Relaxed structures: AgGaO2

In AgGaO2, every Ga atom was replaced by Al, La or Tl. Each began in the structure of AgGaO2, and the atoms and the lattice relaxed within its symmetry.

AgGaO2 (R-3m), relaxed in BLYP (SIESTA):
{"group": "R-3m", "cell": {"a": 3.09, "c": 19.042}, "sites": [["Ag", "3a", 0, 0, 0], ["Ga", "3b", 0, 0, 0.5], ["O", "6c", 0, 0, 0.1131]]}

AgAlO2 (R-3m), relaxed in BLYP (SIESTA):
{"group": "R-3m", "cell": {"a": 2.966, "c": 18.741}, "sites": [["Ag", "3a", 0, 0, 0], ["Al", "3b", 0, 0, 0.5], ["O", "6c", 0, 0, 0.1154]]}

AgLaO2 (R-3m), relaxed in r2SCAN (VASP):
{"group": "R-3m", "cell": {"a": 3.814, "c": 18.453}, "sites": [["Ag", "3a", 0, 0, 0], ["La", "3b", 0, 0, 0.5], ["O", "6c", 0, 0, 0.1104]]}

AgLaO2 (R-3m), relaxed in r2SCAN+D3(BJ) (VASP):
{"group": "R-3m", "cell": {"a": 3.797, "c": 18.426}, "sites": [["Ag", "3a", 0, 0, 0], ["La", "3b", 0, 0, 0.5], ["O", "6c", 0, 0, 0.1103]]}

AgLaO2 (R-3m), relaxed in BLYP (SIESTA):
{"group": "R-3m", "cell": {"a": 3.889, "c": 18.962}, "sites": [["Ag", "3a", 0, 0, 0], ["La", "3b", 0, 0, 0.5], ["O", "6c", 0, 0, 0.1107]]}

AgTlO2 (R-3m), relaxed in PBEsol (VASP):
{"group": "R-3m", "cell": {"a": 3.425, "c": 19.061}, "sites": [["Ag", "3a", 0, 0, 0], ["O", "6c", 0, 0, 0.1072], ["Tl", "3b", 0, 0, 0.5]]}

AgTlO2 (R-3m), relaxed in r2SCAN+D3(BJ) (VASP):
{"group": "R-3m", "cell": {"a": 3.412, "c": 19.189}, "sites": [["Ag", "3a", 0, 0, 0], ["O", "6c", 0, 0, 0.1075], ["Tl", "3b", 0, 0, 0.5]]}

AgTlO2 (R-3m), relaxed in BLYP (SIESTA):
{"group": "R-3m", "cell": {"a": 3.585, "c": 19.655}, "sites": [["Ag", "3a", 0, 0, 0], ["O", "6c", 0, 0, 0.1078], ["Tl", "3b", 0, 0, 0.5]]}

AgAlO2 (R-3m), held on the lattice of AgGaO2, relaxed in r2SCAN (VASP):
{"group": "R-3m", "cell": {"a": 2.991, "c": 18.633}, "sites": [["Ag", "3a", 0, 0, 0], ["Al", "3b", 0, 0, 0.5], ["O", "6c", 0, 0, 0.1158]]}

AgAlO2 (R-3m), held on the lattice of AgGaO2, relaxed in PBEsol (VASP):
{"group": "R-3m", "cell": {"a": 2.988, "c": 18.516}, "sites": [["Ag", "3a", 0, 0, 0], ["Al", "3b", 0, 0, 0.5], ["O", "6c", 0, 0, 0.1152]]}

AgAlO2 (R-3m), held on the lattice of AgGaO2, relaxed in r2SCAN+D3(BJ) (VASP):
{"group": "R-3m", "cell": {"a": 2.977, "c": 18.587}, "sites": [["Ag", "3a", 0, 0, 0], ["Al", "3b", 0, 0, 0.5], ["O", "6c", 0, 0, 0.1157]]}

AgAlO2 (R-3m), held on the lattice of AgGaO2, relaxed in BLYP (SIESTA):
{"group": "R-3m", "cell": {"a": 3.089, "c": 19.041}, "sites": [["Ag", "3a", 0, 0, 0], ["Al", "3b", 0, 0, 0.5], ["O", "6c", 0, 0, 0.1165]]}
